Sr6AuN (C2/m)

The starting structure is a calculated one from the Alexandria database (agm003767492).

Structure relaxed by r2SCAN in our DFT code. Relaxed separately: the hybrid HSE06 (our DFT code), PBEsol (our DFT code) and the machine-learned potential PET-MAD-S 1.6.

Computing times, on virtual CPUs of a shared AMD EPYC server
Method | k-points | One run
r2SCAN (our DFT code) | 7×7×6 | 2 min on 1 CPU
PBEsol (our DFT code) | 7×7×6 | 68 s on 1 CPU
r2SCAN+SOC (our DFT code) | 7×7×6 | 3.6 min on 4 CPUs
TM (VASP) | 7×7×6 | not given
HSE06 (our DFT code) | 6×6×5 | 63 s on 8 CPUs
HISS (our DFT code) | 6×6×5 | 66 s on 8 CPUs
PET-MAD-S 1.6 | n/a | under 1 s on 1 CPU
One run is the wall time to compute the 8-atom cell from scratch, at fixed geometry with those k-points, plus any analysis of its bands, orbitals and charges, which differs between methods.

HSE06 tends to make a metal's bands too wide and its moments too large, so a GGA is often nearer to measurement. The density of states is a broadened average over interpolated bands, and can be 20% or more from the value at the Fermi level itself.

Property | Method and value
Formation energy (eV/atom) | r2SCAN gives −0.429, HSE06 gives −0.332, PBEsol gives −0.382, PET-MAD-S 1.6 gives −0.435
Volume per atom (Å³) | r2SCAN gives 39.82, HSE06 gives 40.21, PBEsol gives 37.88, PET-MAD-S 1.6 gives 39.34
Bulk modulus (GPa) | PBEsol gives 20, PET-MAD-S 1.6 gives 20
Density of states at E_F (states/eV per atom) | r2SCAN gives 0.69, HSE06 gives 0.60, PBEsol gives 0.75
Shear modulus (GPa) | PBEsol gives 11, PET-MAD-S 1.6 gives 12
Debye temperature from elasticity (K) | PBEsol gives 164, PET-MAD-S 1.6 gives 168
Highest phonon at Γ (cm⁻¹) | r2SCAN gives 270, PBEsol gives 252, PET-MAD-S 1.6 gives 276

It has no band gap in r2SCAN. It has none in HSE06 or HISS either.

At 0 K, r2SCAN finds no imaginary vibration at the zone centre, though PET-MAD-S 1.6 finds a vibration that is very soft or unstable.

Monoclinic, C2/m (No. 12), with a = 7.335 Å, b = 12.644 Å, c = 7.166 Å, β = 106.5°
N 2d (0, 1/2, 1/2)
Sr 4i (0.258, 0, 0.710), 8j (0.296, 0.1480, 0.266)
Au 2a (0, 0, 0)